Relaxed structures: Ba2MgPtO6

One point defect at a time was put into Ba2MgPtO6: O vacancy; Ba vacancy. The perfect cell has 30 atoms. Its lattice was held, and the atoms relaxed.

Ba2MgPtO6 (Fm-3m), relaxed in r2SCAN:
{"group": "Fm-3m", "cell": {"a": 8.087}, "sites": [["Ba", "8c", 0.25, 0.25, 0.25], ["Mg", "4a", 0, 0, 0], ["O", "24e", 0, 0, 0.2574], ["Pt", "4b", 0, 0, 0.5]]}

Ba2MgPtO6 (Fm-3m), relaxed in PBEsol:
{"group": "Fm-3m", "cell": {"a": 8.038}, "sites": [["Ba", "8c", 0.25, 0.25, 0.25], ["Mg", "4a", 0, 0, 0], ["O", "24e", 0, 0, 0.257], ["Pt", "4b", 0, 0, 0.5]]}

A neutral O vacancy in Ba2MgPtO6 (Fm-3m), 30-atom cell, relaxed in r2SCAN:
{"group": "Fmm2", "cell": {"a": 8.087, "b": 24.26, "c": 8.087}, "sites": [["Ba", "8b", 0.25, 0.25, 0.0818], ["Ba", "16e", 0.2447, 0.087, 0.5841], ["Mg", "4a", 0, 0, 0.3545], ["Mg", "8c", 0, 0.1678, 0.8335], ["O", "4a", 0, 0, 0.5931], ["O", "8c", 0, 0.0805, 0.8476], ["O", "8c", 0, 0.0828, 0.3198], ["O", "8c", 0, 0.1642, 0.5757], ["O", "8c", 0, 0.1671, 0.0872], ["O", "8c", 0, 0.2469, 0.3337], ["O", "8d", 0.2459, 0, 0.833], ["O", "16e", 0.2434, 0.1662, 0.3316], ["Pt", "4a", 0, 0, 0.8286], ["Pt", "8c", 0, 0.166, 0.33]]}

A neutral O vacancy in Ba2MgPtO6 (Fm-3m), 30-atom cell, relaxed in PBEsol:
{"group": "Fmm2", "cell": {"a": 8.038, "b": 24.114, "c": 8.038}, "sites": [["Ba", "8b", 0.25, 0.25, 0.0819], ["Ba", "16e", 0.2445, 0.0869, 0.5839], ["Mg", "4a", 0, 0, 0.3522], ["Mg", "8c", 0, 0.1678, 0.8334], ["O", "4a", 0, 0, 0.5922], ["O", "8c", 0, 0.0806, 0.8496], ["O", "8c", 0, 0.0829, 0.3184], ["O", "8c", 0, 0.1638, 0.576], ["O", "8c", 0, 0.1673, 0.0869], ["O", "8c", 0, 0.2469, 0.3341], ["O", "8d", 0.246, 0, 0.8331], ["O", "16e", 0.2438, 0.1661, 0.3317], ["Pt", "4a", 0, 0, 0.8299], ["Pt", "8c", 0, 0.1659, 0.33]]}

A neutral Ba vacancy in Ba2MgPtO6 (Fm-3m), 30-atom cell, relaxed in r2SCAN:
{"group": "I-4m2", "cell": {"a": 5.718, "c": 24.26}, "sites": [["Ba", "2c", 0, 0.5, 0.25], ["Ba", "4f", 0, 0.5, 0.0831], ["Ba", "4f", 0, 0.5, 0.5869], ["Mg", "2a", 0, 0, 0], ["Mg", "4e", 0, 0, 0.3295], ["O", "4e", 0, 0, 0.0864], ["O", "4e", 0, 0, 0.2459], ["O", "4e", 0, 0, 0.4191], ["O", "8g", 0.2417, 0.2417, 0.5], ["O", "16j", 0.2348, 0.2454, 0.1651], ["Pt", "2b", 0, 0, 0.5], ["Pt", "4e", 0, 0, 0.1677]]}

A neutral Ba vacancy in Ba2MgPtO6 (Fm-3m), 30-atom cell, relaxed in PBEsol:
{"group": "I-4m2", "cell": {"a": 5.684, "c": 24.114}, "sites": [["Ba", "2c", 0, 0.5, 0.25], ["Ba", "4f", 0, 0.5, 0.0832], ["Ba", "4f", 0, 0.5, 0.5869], ["Mg", "2a", 0, 0, 0], ["Mg", "4e", 0, 0, 0.3296], ["O", "4e", 0, 0, 0.086], ["O", "4e", 0, 0, 0.2459], ["O", "4e", 0, 0, 0.419], ["O", "8g", 0.242, 0.242, 0.5], ["O", "16j", 0.235, 0.2466, 0.1647], ["Pt", "2b", 0, 0, 0.5], ["Pt", "4e", 0, 0, 0.1674]]}
